Relaxed structures: HfSn3O8

In HfSn3O8, one O atom in 16 (site 3 of 4) was replaced by N, F or P. All runs used one cell of 24 atoms, in which the atoms and the lattice relaxed.

N substituting for O (site 3 of 4) in HfSn3O8 (Pmmm), 1 in 16, spin-polarized, relaxed in PBE (VASP):
24
Lattice="6.4605 0 0 0 -6.8664 0 -3.2303 0 -6.9259" pbc="T T T"
O 0.001 -5.543 -6.912
O 3.229 -5.543 -6.912
O 0.001 -1.323 -6.912
O 3.229 -1.323 -6.912
Sn -1.615 0 -6.92
Sn 1.615 0 -6.902
O -1.615 -3.433 -5.625
O 1.615 -3.433 -5.54
O -1.615 0 -4.797
O 1.615 0 -4.789
Hf -1.615 -3.433 -3.559
O -0.009 -4.759 -3.468
O 3.239 -4.759 -3.468
O -0.009 -2.107 -3.468
O 3.239 -2.107 -3.468
Sn -0.002 0 -3.452
Sn 3.233 0 -3.452
Hf 1.615 -3.433 -3.446
O 1.615 0 -2.112
O 4.845 0 -2.105
O 1.615 -3.433 -1.354
N 4.845 -3.433 -1.374
Sn -0.004 -3.433 -0.009
Sn 3.234 -3.433 -0.009

F substituting for O (site 3 of 4) in HfSn3O8 (Pmmm), 1 in 16, relaxed in PBE (VASP):
24
Lattice="6.5413 0 0 0 -6.8549 0 -3.2706 0 -6.962" pbc="T T T"
Sn 1.635 0 -6.96
Sn -3.229 -3.427 -6.878
Sn -0.041 -3.427 -6.878
O -1.635 -3.427 -5.571
O 1.635 -3.427 -5.612
O -1.635 0 -4.841
O 1.635 0 -4.828
Hf -1.635 -3.427 -3.576
O -0.01 -4.727 -3.468
O 3.281 -4.727 -3.468
O -0.01 -2.128 -3.468
O 3.281 -2.128 -3.468
Sn -0.003 0 -3.486
Sn 3.274 0 -3.486
Hf 1.635 -3.427 -3.428
O 1.635 0 -2.154
O 4.906 0 -2.142
F 4.906 -3.427 -1.415
O 1.635 -3.427 -1.325
O -0.01 -5.501 -0.026
O 3.281 -5.501 -0.026
O -0.01 -1.354 -0.026
O 3.281 -1.354 -0.026
Sn 1.635 0 -0.028

P substituting for O (site 3 of 4) in HfSn3O8 (Pmmm), 1 in 16, spin-polarized, relaxed in PBE (VASP):
24
Lattice="6.5 0 0 0 -6.8895 0.0947 -3.25 0.0995 -7.1513" pbc="T T T"
Sn -0.014 -3.36 -7.096
Sn 3.247 -3.36 -7.096
Sn -1.634 0.053 -7.114
Sn 1.616 -6.79 -6.911
O -0.056 -5.532 -6.815
O 3.289 -5.532 -6.815
O -1.634 -3.28 -5.862
O 1.616 -3.234 -5.643
O -1.634 -0.083 -4.878
O 1.616 -0.003 -4.888
Hf -1.634 -3.197 -3.87
O -0.008 -4.656 -3.72
O 3.241 -4.656 -3.72
Sn -0.006 -6.759 -3.46
Sn 3.239 -6.759 -3.46
Hf 1.616 -3.369 -3.497
O -0.027 -2.007 -3.487
O 3.259 -2.007 -3.487
O 1.616 -6.727 -2.081
O 4.866 -6.66 -2.035
P 4.866 -4.116 -1.556
O 1.616 -3.458 -1.385
O 3.258 -1.34 -0.032
O 6.474 -1.34 -0.032
